Relaxed structures: Mg3V2O8

Biaxial strain was applied to Mg3V2O8 in the (100) plane. Positive strain is tensile. The atoms and the rest of the lattice relaxed, so that the only stress is the imposed one.

Mg3V2O8 (Cmce), +0.5% biaxial strain in the (100) plane, relaxed in r2SCAN (our DFT code):
{"group": "Cmce", "cell": {"a": 6.011, "b": 11.496, "c": 8.331}, "sites": [["Mg", "4a", 0, 0, 0], ["Mg", "8e", 0.25, 0.1356, 0.75], ["O", "8f", 0, 0.0021, 0.7539], ["O", "8f", 0, 0.2479, 0.2748], ["O", "16g", 0.2286, 0.1173, 0.4991], ["V", "8f", 0, 0.1202, 0.3802]]}

Mg3V2O8 (Cmce), +0.5% biaxial strain in the (100) plane, relaxed in PBEsol (our DFT code):
{"group": "Cmce", "cell": {"a": 6.021, "b": 11.485, "c": 8.342}, "sites": [["Mg", "4a", 0, 0, 0], ["Mg", "8e", 0.25, 0.1359, 0.75], ["O", "8f", 0, 0.0024, 0.754], ["O", "8f", 0, 0.2477, 0.2752], ["O", "16g", 0.2283, 0.1172, 0.4991], ["V", "8f", 0, 0.1196, 0.3803]]}

Mg3V2O8 (Cmce), +0.5% biaxial strain in the (100) plane, relaxed in r2SCAN+rVV10 (our DFT code):
{"group": "Cmce", "cell": {"a": 5.989, "b": 11.463, "c": 8.305}, "sites": [["Mg", "4a", 0, 0, 0], ["Mg", "8e", 0.25, 0.1357, 0.75], ["O", "8f", 0, 0.0025, 0.7538], ["O", "8f", 0, 0.2477, 0.2732], ["O", "16g", 0.2296, 0.1178, 0.4991], ["V", "8f", 0, 0.1203, 0.38]]}

Mg3V2O8 (Cmce), +1% biaxial strain in the (100) plane, relaxed in r2SCAN (our DFT code):
{"group": "Cmce", "cell": {"a": 5.992, "b": 11.554, "c": 8.372}, "sites": [["Mg", "4a", 0, 0, 0], ["Mg", "8e", 0.25, 0.1356, 0.75], ["O", "8f", 0, 0.0018, 0.7537], ["O", "8f", 0, 0.2477, 0.2759], ["O", "16g", 0.2286, 0.117, 0.4993], ["V", "8f", 0, 0.12, 0.3802]]}

Mg3V2O8 (Cmce), +1% biaxial strain in the (100) plane, relaxed in PBEsol (our DFT code):
{"group": "Cmce", "cell": {"a": 6.002, "b": 11.542, "c": 8.384}, "sites": [["Mg", "4a", 0, 0, 0], ["Mg", "8e", 0.25, 0.1358, 0.75], ["O", "8f", 0, 0.002, 0.7537], ["O", "8f", 0, 0.2475, 0.2764], ["O", "16g", 0.2283, 0.1169, 0.4994], ["V", "8f", 0, 0.1196, 0.3804]]}

Mg3V2O8 (Cmce), +1% biaxial strain in the (100) plane, relaxed in r2SCAN+rVV10 (our DFT code):
{"group": "Cmce", "cell": {"a": 5.97, "b": 11.52, "c": 8.346}, "sites": [["Mg", "4a", 0, 0, 0], ["Mg", "8e", 0.25, 0.1356, 0.75], ["O", "8f", 0, 0.0021, 0.7536], ["O", "8f", 0, 0.2475, 0.2744], ["O", "16g", 0.2296, 0.1174, 0.4993], ["V", "8f", 0, 0.1202, 0.38]]}

Mg3V2O8 (Cmce), +1.5% biaxial strain in the (100) plane, relaxed in r2SCAN (our DFT code):
{"group": "Cmce", "cell": {"a": 5.973, "b": 11.611, "c": 8.414}, "sites": [["Mg", "4a", 0, 0, 0], ["Mg", "8e", 0.25, 0.1355, 0.75], ["O", "8f", 0, 0.0015, 0.7534], ["O", "8f", 0, 0.2475, 0.2771], ["O", "16g", 0.2286, 0.1167, 0.4995], ["V", "8f", 0, 0.1199, 0.3802]]}

Mg3V2O8 (Cmce), +1.5% biaxial strain in the (100) plane, relaxed in PBEsol (our DFT code):
{"group": "Cmce", "cell": {"a": 5.982, "b": 11.599, "c": 8.425}, "sites": [["Mg", "4a", 0, 0, 0], ["Mg", "8e", 0.25, 0.1358, 0.75], ["O", "8f", 0, 0.0017, 0.7534], ["O", "8f", 0, 0.2472, 0.2776], ["O", "16g", 0.2284, 0.1166, 0.4995], ["V", "8f", 0, 0.1194, 0.3804]]}

Mg3V2O8 (Cmce), +1.5% biaxial strain in the (100) plane, relaxed in r2SCAN+rVV10 (our DFT code):
{"group": "Cmce", "cell": {"a": 5.951, "b": 11.577, "c": 8.387}, "sites": [["Mg", "4a", 0, 0, 0], ["Mg", "8e", 0.25, 0.1355, 0.75], ["O", "8f", 0, 0.0018, 0.7533], ["O", "8f", 0, 0.2473, 0.2756], ["O", "16g", 0.2296, 0.1171, 0.4995], ["V", "8f", 0, 0.12, 0.38]]}

Mg3V2O8 (Cmce), +1.5% biaxial strain in the (100) plane, relaxed in LDA (CP2K):
{"group": "Cmce", "cell": {"a": 5.969, "b": 11.492, "c": 8.362}, "sites": [["Mg", "4a", 0, 0, 0], ["Mg", "8e", 0.25, 0.1373, 0.75], ["O", "8f", 0, 0.0039, 0.7538], ["O", "8f", 0, 0.2462, 0.275], ["O", "16g", 0.2286, 0.117, 0.4987], ["V", "8f", 0, 0.1185, 0.3795]]}

Mg3V2O8 (Cmce), +1.5% biaxial strain in the (100) plane, other dimensions held, relaxed in r2SCAN (our DFT code):
{"group": "Cmce", "cell": {"a": 6.031, "b": 11.611, "c": 8.414}, "sites": [["Mg", "4a", 0, 0, 0], ["Mg", "8e", 0.25, 0.1357, 0.75], ["O", "8f", 0, 0.0014, 0.7538], ["O", "8f", 0, 0.2479, 0.2778], ["O", "16g", 0.2271, 0.1164, 0.4993], ["V", "8f", 0, 0.1199, 0.3803]]}

Mg3V2O8 (Cmce), +1.5% biaxial strain in the (100) plane, other dimensions held, relaxed in PBEsol (our DFT code):
{"group": "Cmce", "cell": {"a": 6.042, "b": 11.599, "c": 8.425}, "sites": [["Mg", "4a", 0, 0, 0], ["Mg", "8e", 0.25, 0.1359, 0.75], ["O", "8f", 0, 0.0015, 0.7538], ["O", "8f", 0, 0.2477, 0.2785], ["O", "16g", 0.2268, 0.1163, 0.4994], ["V", "8f", 0, 0.1194, 0.3806]]}

Mg3V2O8 (Cmce), +1.5% biaxial strain in the (100) plane, other dimensions held, relaxed in r2SCAN+rVV10 (our DFT code):
{"group": "Cmce", "cell": {"a": 6.008, "b": 11.577, "c": 8.387}, "sites": [["Mg", "4a", 0, 0, 0], ["Mg", "8e", 0.25, 0.1357, 0.75], ["O", "8f", 0, 0.0017, 0.7537], ["O", "8f", 0, 0.2477, 0.2763], ["O", "16g", 0.2281, 0.1168, 0.4993], ["V", "8f", 0, 0.12, 0.3802]]}
